CoCrF6 (R-3)

The starting structure is a calculated one, made by putting other elements into a structure from the Materials Project or the Crystallography Open Database and relaxing it with the learned potential PET-OMat.

Method
The geometry is from r2SCAN (VASP, 520 eV cutoff) under symmetry constraints. Values from PBEsol (GPAW) follow a separate relaxation.

Computing times, on virtual CPUs of a shared Intel Xeon server
Method | k-points | One run
r2SCAN (VASP) | 9×9×9 | not given
PBEsol (GPAW) | 9×9×9 | 3.1 min on 8 CPUs
SCAN (VASP) | 9×9×9 | not given
HSE03 (VASP) | 5×5×5 | not given
RPA@r2SCAN (VASP) | n/a | not given
PBEsol+DMFT (w2dynamics) | 8×8×8 | not given
One run is the wall time to compute the 8-atom cell from scratch, at fixed geometry with those k-points, plus any analysis of its bands, orbitals and charges, which differs between methods. The RPA's time for a cell covers about twenty starts of its program, on the primitive cell and several k-meshes, which count as one run. DMFT's k-points and times are for primitive cells, which can have fewer atoms, and one run covers its bands and all the iterations of its loop.

r2SCAN often misses the gap of magnetic compounds like this one. Optical values are for the mean permittivity over polarisations, from direct transitions, broadened by 0.1 eV or more, and lack excitons, local fields and phonons. They have a k-mesh of their own (14×14×14), which can leave them a few per cent off. In tests on transparent crystals, the index at 589 nm was typically 11% too high in PBEsol and 6% too high in r2SCAN. Where d or f shells are partly filled, semilocal DFT can put their empty levels several eV too low, or make an insulator a metal, and the spectrum is then far off. Bulk CoCrF6 was computed with one antiparallel order, which can lower its symmetry. At its relaxed geometry under PBEsol, the parallel order ends about 185 meV per magnetic atom higher, and no other order was tried.

Structure
The crystal is trigonal (R-3). Its primitive cell in JSON:
{"lattice_angstrom": [[2.4483, 1.4135, 4.416], [-2.4483, 1.4135, 4.416], [0.0, -2.8271, 4.416]], "species": ["F", "F", "F", "F", "F", "F", "Cr", "Co"], "fractional": [[0.6142, 0.8775, 0.2552], [0.3858, 0.1225, 0.7448], [0.8775, 0.2552, 0.6142], [0.1225, 0.7448, 0.3858], [0.2552, 0.6142, 0.8775], [0.7448, 0.3858, 0.1225], [0.5, 0.5, 0.5], [0.0, 0.0, 0.0]]}

Properties
Formation energy (eV/atom): r2SCAN gives −2.606
Spin moment per atom (μB): r2SCAN gives 0.12, PBEsol gives 0.13
Volume per atom (Å³): r2SCAN gives 11.46, PBEsol gives 11.54
Reflectance at 589 nm (%): r2SCAN gives 7.0, PBEsol gives 8.9

It has no band gap in r2SCAN, and the states at the Fermi level are mainly Co d and Cr d. SOGGA11 in the program VASP disagrees on the volume per atom, giving 14.19 Å³. The hybrid HSE06 in the program VASP has no result, as it failed a test of convergence. Dynamical mean-field theory (PBEsol+DMFT in w2dynamics; U = 8.1 eV and J = 0.88 eV on Co d; U = 5.7 eV and J = 0.7 eV on Cr d; a static U of 12 eV on F p) describes the paramagnet at 600 K. Such results depend on U and J, and a gap is typically 0.6 eV off. The paramagnet is an insulator, whose states are 94% Cr and Co d just below the gap and 90% just above. It has a gap of about 3.2 eV and unscreened d moments of up to 3.9 μB.

Stability
The RPA's numerical error is about 5 meV per atom in a crystal with a clear gap and 15 in one without (40 in a magnetic metal), or at times three times that, so it doesn't resolve smaller differences. Its formation energies count from magnetic elements whose own energies can be 0.1 to 0.2 eV per atom off. In RPA@r2SCAN (VASP), at the r2SCAN geometry, this crystal's formation energy from the elements is −2.415 eV/atom.